Computed properties of ZnCdSe4 (P21/c)

ZnCdSe4 was derived from CdSe2 (Pa-3) by replacing 50% of the Cd by Zn in an ordered pattern.

PBEsol: plane-wave DFT (VASP), gave the structure
HSE06@PBE: hybrid DFT (GPAW), at the PBEsol geometry
MACE-MPA-0: machine-learned potential, relaxed for itself

Computing times, on virtual CPUs of a shared Intel Xeon server
Method | k-points | One run
PBEsol (VASP) | 4×4×4 | not given
mBJ (VASP) | 4×4×4 | not given
HSE06@PBE (GPAW) | 2×2×2 | 2 min on 2 CPUs
MACE-MPA-0 | n/a | under 1 s on 1 CPU
One run is the wall time to compute the 12-atom cell from scratch, at fixed geometry with those k-points, plus any analysis of its bands, orbitals and charges, which differs between methods.

Property | Method and value
Band gap (eV) | PBEsol gives 0.59, HSE06@PBE gives 1.49
Formation energy (eV/atom) | PBEsol gives −0.325, MACE-MPA-0 gives −0.345
Volume per atom (Å³) | PBEsol gives 22.07, MACE-MPA-0 gives 23.79
Bulk modulus (GPa) | PBEsol gives 64, MACE-MPA-0 gives 53
Harmonic-mean electron mass (m_e) | PBEsol gives 0.275
Harmonic-mean hole mass (m_e) | PBEsol gives 0.36

In PBEsol the gap is indirect; the valence edge is mainly Se p.

At 0 K, PBEsol finds no imaginary vibration at the zone centre. Its PBEsol energy of mixing from CdSe2 and ZnSe2 in the Pa-3 structure is +4 meV/atom.

The crystal is monoclinic (P21/c). Its primitive cell in extended XYZ format, in Å:
12
Lattice="6.4245 0.0578 0 0.0576 6.4127 0 0 0 6.4296" pbc="T T T"
Se 0.707 5.626 2.602
Se 5.731 2.676 0.753
Se 2.563 0.816 5.817
Se 3.963 3.823 3.968
Se 5.775 0.845 3.827
Se 0.751 3.794 5.677
Se 3.919 5.655 0.613
Se 2.519 2.647 2.462
Zn 3.241 3.235 0
Zn 0.029 3.206 3.215
Cd 3.212 0.029 3.215
Cd 0 0 0

Zn has 6 Se at 2.59 to 2.66 Å; Cd has 6 Se at 2.76 to 2.81 Å.